Relaxed structures: Ga2S2Te

In Ga2S2Te, one Ga atom in 16 was replaced by Be, Rh or Ta. All runs used one cell of 40 atoms, in which the atoms and the lattice relaxed.

Ga2S2Te (I41md), relaxed in HISS:
{"group": "I4_1md", "cell": {"a": 7.111, "c": 10.217}, "sites": [["Ga", "8b", 0, 0.2218, 0.0004], ["S", "8b", 0, 0.2624, 0.2219], ["Te", "4a", 0, 0, 0.5939]]}

Be substituting for Ga in Ga2S2Te (I41md), 1 in 16, spin-polarized, relaxed in r2SCAN:
40
Lattice="7.1097 7.103 -0.0267 7.1097 -7.103 0.0267 -7.1097 0.0383 -10.2058" pbc="T T T"
Te 3.555 -3.543 -9.262
Te 3.555 3.621 -9.307
S -0.014 5.303 -7.952
S 0.008 -5.218 -7.911
S 0.014 -1.8 -7.925
S -0.008 1.885 -7.938
Ga -1.574 -3.511 -7.659
Ga 1.574 3.592 -7.686
Ga 1.605 -3.506 -7.602
Ga -1.605 3.597 -7.628
Te -3.555 0.059 -6.701
Te 3.555 -0.118 -6.561
S 1.846 3.567 -5.401
S 5.264 3.567 -5.401
S 1.892 -3.418 -5.347
S 5.217 -3.418 -5.347
Ga 3.555 -5.025 -5.07
Ga 3.555 2.013 -5.067
Ga 3.555 5.167 -5.125
Be 3.555 -2.124 -4.992
Te -0.008 0.02 -4.185
Te 7.118 0.02 -4.185
S 3.555 -1.729 -2.938
S 3.555 -5.357 -2.79
S 3.555 1.702 -2.805
S 3.555 5.417 -2.848
Ga 1.997 -0.059 -2.586
Ga 5.113 -0.059 -2.586
Ga 9.093 0.036 -2.554
Ga 12.236 0.036 -2.554
Te 7.129 -3.563 -1.62
Te 7.091 3.54 -1.646
S 1.717 -0.029 -0.298
S 5.393 -0.029 -0.298
S 8.814 0.014 -0.277
S 12.515 0.014 -0.277
Ga 7.144 -5.532 0.013
Ga 7.118 -1.584 -0.003
Ga 7.076 1.571 -0.013
Ga 7.101 5.519 -0.03

Be substituting for Ga in Ga2S2Te (I41md), 1 in 16, spin-polarized, relaxed in PBEsol:
40
Lattice="7.0294 7.0021 -0.0317 7.0294 -7.0021 0.0317 -7.0294 0.0454 -10.0623" pbc="T T T"
Te 3.515 -3.47 -9.178
Te 3.515 3.571 -9.235
S 0.029 -5.163 -7.766
S -0.007 -1.734 -7.782
S -0.029 1.839 -7.798
S 0.007 5.268 -7.814
Ga 1.563 3.531 -7.573
Ga -1.563 -3.471 -7.541
Ga 1.594 -3.424 -7.482
Ga -1.594 3.579 -7.513
Te -3.515 0.06 -6.652
Te 3.515 -0.142 -6.524
S 1.8 3.51 -5.297
S 5.229 3.51 -5.297
S 1.849 -3.353 -5.232
S 5.181 -3.353 -5.232
Ga 3.515 5.086 -5.051
Ga 3.515 -4.947 -4.986
Ga 3.515 1.926 -5.03
Be 3.515 -2.048 -4.942
Te -0.016 0.023 -4.19
Te 7.046 0.023 -4.19
S 3.515 -1.734 -2.885
S 3.515 5.31 -2.775
S 3.515 -5.246 -2.708
S 3.515 1.713 -2.747
Ga 1.972 -0.051 -2.566
Ga 5.057 -0.051 -2.566
Ga 8.981 0.037 -2.512
Ga 12.108 0.037 -2.512
Te 7.048 -3.515 -1.658
Te 7.011 3.487 -1.69
S 1.73 -0.032 -0.277
S 5.299 -0.032 -0.277
S 8.742 0.018 -0.236
S 12.346 0.018 -0.236
Ga 7.071 -5.447 0.021
Ga 7.037 -1.567 0.002
Ga 6.988 1.555 -0.011
Ga 7.022 5.435 -0.03

Be substituting for Ga in Ga2S2Te (I41md), 1 in 16, spin-polarized, relaxed in HSE06:
40
Lattice="7.1344 7.1233 -0.0307 7.1344 -7.1233 0.0307 -7.1344 0.0439 -10.2579" pbc="T T T"
Te 3.567 -3.545 -9.286
Te 3.567 3.63 -9.338
S 0.012 -5.218 -7.957
S 0.011 -1.811 -7.974
S -0.012 1.905 -7.988
S -0.011 5.312 -8.005
Ga -1.578 -3.518 -7.698
Ga -1.611 3.613 -7.667
Ga 1.578 3.605 -7.729
Ga 1.611 -3.51 -7.637
Te -3.567 0.067 -6.724
Te 3.567 -0.114 -6.571
S 1.909 -3.418 -5.379
S 5.225 -3.418 -5.379
S 1.862 3.584 -5.439
S 5.273 3.584 -5.439
Ga 3.567 5.192 -5.157
Ga 3.567 -5.033 -5.094
Ga 3.567 2.038 -5.08
Be 3.567 -2.141 -5.017
Te -0.007 0.016 -4.187
Te 7.141 0.016 -4.187
S 3.567 -1.726 -2.97
S 3.567 5.449 -2.877
S 3.567 -5.378 -2.811
S 3.567 1.694 -2.825
Ga 2.003 -0.064 -2.601
Ga 5.132 -0.064 -2.601
Ga 9.123 0.042 -2.568
Ga 12.28 0.042 -2.568
Te 7.161 -3.577 -1.61
Te 7.108 3.546 -1.64
S 1.715 -0.034 -0.309
S 5.419 -0.034 -0.309
S 8.831 0.015 -0.288
S 12.572 0.015 -0.288
Ga 7.173 -5.549 0.015
Ga 7.144 -1.59 -0.004
Ga 7.095 1.574 -0.015
Ga 7.125 5.533 -0.035

Be substituting for Ga in Ga2S2Te (I41md), 1 in 16, spin-polarized, relaxed in HISS:
40
Lattice="7.086 7.0804 -0.0286 7.086 -7.0804 0.0286 -7.086 0.0408 -10.1902" pbc="T T T"
Te 3.543 3.605 -9.272
Te 3.543 -3.523 -9.225
S -0.013 5.271 -7.955
S 0.009 -5.185 -7.909
S 0.013 -1.809 -7.926
S -0.009 1.895 -7.938
Ga 1.566 3.583 -7.674
Ga -1.566 -3.497 -7.645
Ga 1.598 -3.495 -7.586
Ga -1.598 3.585 -7.615
Te -3.543 0.065 -6.679
Te 3.543 -0.094 -6.536
S 1.853 3.565 -5.404
S 5.233 3.565 -5.404
S 1.895 -3.41 -5.348
S 5.191 -3.41 -5.348
Ga 3.543 -5.008 -5.06
Ga 3.543 5.161 -5.121
Be 3.543 -2.136 -4.981
Ga 3.543 2.036 -5.042
Te -0.004 0.015 -4.156
Te 7.09 0.015 -4.156
S 3.543 -1.711 -2.945
S 3.543 5.42 -2.861
S 3.543 -5.353 -2.798
S 3.543 1.679 -2.808
Ga 1.99 -0.064 -2.578
Ga 5.096 -0.064 -2.578
Ga 9.062 0.04 -2.55
Ga 12.196 0.04 -2.55
Te 7.113 -3.555 -1.597
Te 7.059 3.525 -1.626
S 1.698 -0.033 -0.308
S 5.388 -0.033 -0.308
S 8.767 0.014 -0.291
S 12.491 0.014 -0.291
Ga 7.123 -5.517 0.016
Ga 7.095 -1.58 -0.003
Ga 7.049 1.563 -0.013
Ga 7.077 5.501 -0.032

Rh substituting for Ga in Ga2S2Te (I41md), 1 in 16, relaxed in r2SCAN:
40
Lattice="7.192 7.276 -0.0271 7.192 -7.276 0.0271 -7.192 0.0398 -10.0522" pbc="T T T"
Te 3.596 3.69 -9.251
Te 3.596 -2.768 -8.353
S -0.071 -5.421 -7.779
S -0.075 -1.958 -7.77
S 0.071 1.855 -7.806
S 0.075 5.318 -7.797
Ga -1.667 -3.665 -7.553
Ga 1.667 3.611 -7.58
Ga -1.416 3.553 -7.368
Ga 1.416 -3.723 -7.341
Te -3.596 0.02 -6.638
Te 3.596 0.341 -6.648
Rh 3.596 -2.002 -5.656
S 1.874 3.728 -5.294
S 5.318 3.728 -5.294
S 1.986 -3.641 -5.158
S 5.206 -3.641 -5.158
Ga 3.596 5.303 -5.074
Ga 3.596 -5.31 -4.937
Ga 3.596 2.18 -4.905
Te -0.045 0.068 -4.16
Te 7.237 0.068 -4.16
S 3.596 -1.591 -3.251
S 3.596 5.554 -2.799
S 10.788 1.685 -2.687
S 3.596 1.787 -2.662
Ga 2.034 -0.003 -2.645
Ga 5.158 -0.003 -2.645
Ga 9.194 -0.016 -2.508
Ga 12.382 -0.016 -2.508
Te 7.188 -3.712 -1.585
Te 7.196 3.564 -1.612
S 1.724 -0.085 -0.336
S 5.468 -0.085 -0.336
S 8.867 -0.076 -0.238
S 12.709 -0.076 -0.238
Ga 7.225 -5.75 -0.018
Ga 7.161 -1.686 -0.004
Ga 7.159 1.526 -0.045
Ga 7.223 5.59 -0.031

Rh substituting for Ga in Ga2S2Te (I41md), 1 in 16, relaxed in PBEsol:
40
Lattice="7.1201 7.2141 -0.0276 7.1201 -7.2141 0.0276 -7.1201 0.0407 -9.9307" pbc="T T T"
Te 3.56 3.632 -9.208
Te 3.56 -2.687 -8.232
S -0.079 -5.42 -7.653
S -0.092 -1.937 -7.662
S 0.079 1.794 -7.68
S 0.092 5.277 -7.69
Ga -1.666 -3.66 -7.472
Ga 1.666 3.554 -7.5
Ga -1.396 3.513 -7.274
Ga 1.396 -3.701 -7.247
Te -3.56 0.04 -6.599
Te 3.56 0.372 -6.6
Rh 3.56 -1.952 -5.598
S 1.829 3.71 -5.213
S 5.291 3.71 -5.213
S 1.976 -3.565 -5.067
S 5.145 -3.565 -5.067
Ga 3.56 5.272 -5.031
Ga 3.56 -5.261 -4.86
Ga 3.56 2.18 -4.824
Te -0.054 0.12 -4.159
Te 7.175 0.12 -4.159
S 3.56 -1.563 -3.234
S 3.56 5.489 -2.757
Ga 2.006 0.027 -2.621
Ga 5.114 0.027 -2.621
S 10.68 1.697 -2.607
S 3.56 1.817 -2.58
Ga 9.099 -0.013 -2.477
Ga 12.262 -0.013 -2.477
Te 7.072 -3.722 -1.613
Te 7.168 3.492 -1.641
S 1.73 -0.105 -0.317
S 5.39 -0.105 -0.317
S 8.799 -0.114 -0.209
S 12.561 -0.114 -0.209
Ga 7.147 -5.729 -0.011
Ga 7.079 -1.71 -0.017
Ga 7.093 1.485 -0.039
Ga 7.161 5.504 -0.044

Rh substituting for Ga in Ga2S2Te (I41md), 1 in 16, relaxed in HSE06:
40
Lattice="7.2174 7.2961 -0.031 7.2174 -7.2961 0.031 -7.2174 0.0452 -10.1025" pbc="T T T"
Te 3.609 3.685 -9.28
Te 3.609 -2.719 -8.333
S 0.057 1.876 -7.855
S 0.085 5.326 -7.85
S -0.057 -5.42 -7.824
S -0.085 -1.97 -7.819
Ga -1.673 -3.681 -7.587
Ga 1.673 3.615 -7.618
Ga 1.421 -3.718 -7.376
Ga -1.421 3.578 -7.407
Te 3.609 0.344 -6.67
Te -3.609 0.03 -6.648
Rh 3.609 -1.999 -5.677
S 1.892 3.742 -5.33
S 5.325 3.742 -5.33
S 2.015 -3.633 -5.192
S 5.202 -3.633 -5.192
Ga 3.609 5.322 -5.103
Ga 3.609 -5.318 -4.951
Ga 3.609 2.186 -4.933
Te -0.049 0.077 -4.166
Te 7.267 0.077 -4.166
S 3.609 -1.585 -3.277
S 3.609 5.58 -2.825
Ga 2.041 -0.005 -2.667
Ga 5.176 -0.005 -2.667
S 10.826 1.68 -2.704
S 3.609 1.78 -2.689
Ga 9.225 -0.017 -2.518
Ga 12.427 -0.017 -2.518
Te 7.203 -3.733 -1.579
Te 7.232 3.563 -1.61
S 1.722 -0.089 -0.352
S 5.496 -0.089 -0.352
S 8.882 -0.085 -0.246
S 12.77 -0.085 -0.246
Ga 7.253 -5.773 -0.017
Ga 7.178 -1.699 -0.008
Ga 7.181 1.523 -0.048
Ga 7.257 5.597 -0.039

Rh substituting for Ga in Ga2S2Te (I41md), 1 in 16, relaxed in HISS:
40
Lattice="7.1673 7.2457 -0.0302 7.1673 -7.2457 0.0302 -7.1673 0.0441 -10.0329" pbc="T T T"
Te 3.584 3.664 -9.214
Te 3.584 -2.728 -8.302
S -0.053 -5.376 -7.772
S -0.082 -1.96 -7.767
S 0.053 1.87 -7.802
S 0.082 5.286 -7.797
Ga 1.659 3.591 -7.565
Ga -1.659 -3.655 -7.535
Ga -1.413 3.554 -7.352
Ga 1.413 -3.692 -7.322
Te -3.584 0.037 -6.6
Te 3.584 0.348 -6.63
Rh 3.584 -1.988 -5.634
S 1.885 3.717 -5.298
S 5.283 3.717 -5.298
S 1.989 -3.621 -5.154
S 5.178 -3.621 -5.154
Ga 3.584 5.287 -5.067
Ga 3.584 -5.273 -4.914
Ga 3.584 2.172 -4.901
Te -0.047 0.074 -4.134
Te 7.215 0.074 -4.134
S 3.584 -1.575 -3.246
S 3.584 5.548 -2.809
S 10.751 1.666 -2.69
S 3.584 1.758 -2.679
Ga 2.026 -0.01 -2.644
Ga 5.141 -0.01 -2.644
Ga 9.161 -0.015 -2.499
Ga 12.341 -0.015 -2.499
Te 7.168 -3.704 -1.565
Te 7.166 3.541 -1.595
S 1.705 -0.091 -0.352
S 5.463 -0.091 -0.352
S 8.817 -0.079 -0.247
S 12.685 -0.079 -0.247
Ga 7.207 -5.731 -0.013
Ga 7.134 -1.684 -0.004
Ga 7.128 1.514 -0.043
Ga 7.201 5.561 -0.035

Ta substituting for Ga in Ga2S2Te (I41md), 1 in 16, spin-polarized, relaxed in r2SCAN:
40
Lattice="7.1328 7.2184 0.0451 7.1328 -7.2184 -0.0451 -7.1328 -0.0651 -10.2858" pbc="T T T"
Ga -0.071 -5.671 -10.316
Ga -0.002 -1.646 -10.287
Ga 0.071 1.547 -10.271
Ga 0.002 5.572 -10.242
Te 3.566 -3.723 -9.404
Te 3.566 3.661 -9.311
S -0.065 -5.396 -8.035
S 0.038 -1.965 -8.012
S 0.065 1.822 -7.989
S -0.038 5.254 -7.967
Ga 1.571 -3.727 -7.794
Ga -1.593 -3.637 -7.727
Ga -1.571 3.492 -7.749
Ga 1.593 3.582 -7.682
Te -3.566 -0.097 -6.824
Te 3.566 0.046 -6.717
S 1.843 -3.757 -5.494
S 5.29 -3.757 -5.494
S 1.846 3.606 -5.396
S 5.287 3.606 -5.396
Ga 3.566 -5.351 -5.226
Ta 3.566 -2.128 -5.114
Ga 3.566 2.025 -5.099
Ga 3.566 5.175 -5.124
Te 0.03 -0.031 -4.176
Te 7.103 -0.031 -4.176
S 3.566 -5.555 -2.933
S 3.566 -1.647 -2.787
S 3.566 1.76 -2.808
S 3.566 5.468 -2.84
Ga 9.113 -0.042 -2.586
Ga 12.285 -0.042 -2.586
Ga 1.977 0.058 -2.512
Ga 5.155 0.058 -2.512
Te 7.074 -3.583 -1.616
Te 7.192 3.635 -1.571
S 8.866 -0.021 -0.3
S 12.533 -0.021 -0.3
S 1.672 0.056 -0.234
S 5.461 0.056 -0.234

Ta substituting for Ga in Ga2S2Te (I41md), 1 in 16, spin-polarized, relaxed in PBEsol:
40
Lattice="7.0519 7.1411 0.0434 7.0519 -7.1411 -0.0434 -7.0519 -0.0627 -10.1722" pbc="T T T"
Ga -0.08 -5.602 -10.199
Ga 0 -1.628 -10.172
Ga 0.08 1.539 -10.156
Ga 0 5.513 -10.129
Te 3.526 -3.73 -9.375
Te 3.526 3.667 -9.251
S -0.078 -5.36 -7.918
S 0.054 -1.913 -7.899
S 0.078 1.781 -7.875
S -0.054 5.228 -7.856
Ga 1.567 -3.691 -7.724
Ga -1.567 3.45 -7.681
Ga -1.578 -3.58 -7.64
Ga 1.578 3.561 -7.597
Te -3.526 -0.091 -6.816
Te 3.526 0.006 -6.645
S 1.798 -3.7 -5.409
S 5.254 -3.7 -5.409
S 1.795 3.581 -5.312
S 5.257 3.581 -5.312
Ga 3.526 -5.303 -5.165
Ga 3.526 5.136 -5.079
Ta 3.526 -2.128 -5.043
Ga 3.526 2.009 -5.036
Te 0.036 -0.047 -4.181
Te 7.016 -0.047 -4.181
S 3.526 -5.472 -2.874
S 3.526 5.384 -2.795
S 3.526 -1.664 -2.743
S 3.526 1.766 -2.747
Ga 9.002 -0.045 -2.562
Ga 12.154 -0.045 -2.562
Ga 1.948 0.057 -2.48
Ga 5.103 0.057 -2.48
Te 6.986 -3.541 -1.639
Te 7.118 3.6 -1.596
S 8.797 -0.023 -0.277
S 12.359 -0.023 -0.277
S 1.675 0.061 -0.199
S 5.377 0.061 -0.199

Ta substituting for Ga in Ga2S2Te (I41md), 1 in 16, spin-polarized, relaxed in HSE06:
40
Lattice="7.155 7.2433 0.0476 7.155 -7.2433 -0.0476 -7.155 -0.0685 -10.3388" pbc="T T T"
Ga -0.073 -5.693 -10.37
Ga 0 -1.656 -10.34
Ga 0.073 1.55 -10.322
Ga 0 5.588 -10.292
Te 3.577 -3.745 -9.434
Te 3.577 3.672 -9.339
S -0.064 -5.406 -8.085
S 0.039 -1.986 -8.062
S 0.064 1.837 -8.038
S -0.039 5.257 -8.014
Ga -1.599 -3.652 -7.766
Ga 1.577 -3.743 -7.834
Ga -1.577 3.5 -7.786
Ga 1.599 3.591 -7.719
Te -3.577 -0.105 -6.843
Te 3.577 0.059 -6.739
S 1.863 -3.777 -5.535
S 5.292 -3.777 -5.535
S 1.863 3.614 -5.429
S 5.292 3.614 -5.429
Ga 3.577 -5.375 -5.263
Ta 3.577 -2.125 -5.146
Ga 3.577 2.03 -5.119
Ga 3.577 5.189 -5.147
Te 0.031 -0.035 -4.181
Te 7.124 -0.035 -4.181
S 3.577 -5.589 -2.967
S 3.577 5.496 -2.861
S 3.577 -1.634 -2.813
S 3.577 1.759 -2.826
Ga 9.141 -0.044 -2.6
Ga 12.324 -0.044 -2.6
Ga 1.981 0.061 -2.524
Ga 5.174 0.061 -2.524
Te 7.092 -3.595 -1.605
Te 7.218 3.649 -1.558
S 8.884 -0.021 -0.311
S 12.581 -0.021 -0.311
S 1.665 0.056 -0.245
S 5.49 0.056 -0.245

Ta substituting for Ga in Ga2S2Te (I41md), 1 in 16, spin-polarized, relaxed in HISS:
40
Lattice="7.1054 7.1954 0.0507 7.1054 -7.1954 -0.0507 -7.1054 -0.0729 -10.2707" pbc="T T T"
Ga -0.077 -5.659 -10.305
Ga -0.001 -1.648 -10.269
Ga 0.077 1.536 -10.254
Ga 0.001 5.547 -10.218
Te 3.553 -3.724 -9.364
Te 3.553 3.657 -9.273
S -0.068 -5.372 -8.041
S 0.04 -1.984 -8.012
S 0.068 1.823 -7.99
S -0.04 5.211 -7.962
Ga 1.563 -3.73 -7.777
Ga -1.587 -3.633 -7.714
Ga -1.563 3.465 -7.727
Ga 1.587 3.563 -7.664
Te -3.553 -0.104 -6.797
Te 3.553 0.085 -6.716
S 1.846 -3.773 -5.505
S 5.26 -3.773 -5.505
S 1.855 3.588 -5.394
S 5.25 3.588 -5.394
Ga 3.553 -5.34 -5.233
Ta 3.553 -2.1 -5.112
Ga 3.553 2.017 -5.085
Ga 3.553 5.152 -5.11
Te 0.034 -0.035 -4.149
Te 7.071 -0.035 -4.149
S 3.553 -5.562 -2.958
S 3.553 -1.623 -2.767
S 3.553 1.74 -2.813
S 3.553 5.46 -2.843
Ga 9.079 -0.048 -2.583
Ga 12.237 -0.048 -2.583
Ga 1.971 0.057 -2.501
Ga 5.134 0.057 -2.501
Te 7.04 -3.568 -1.595
Te 7.171 3.628 -1.545
S 8.818 -0.022 -0.315
S 12.498 -0.022 -0.315
S 1.647 0.06 -0.245
S 5.459 0.06 -0.245
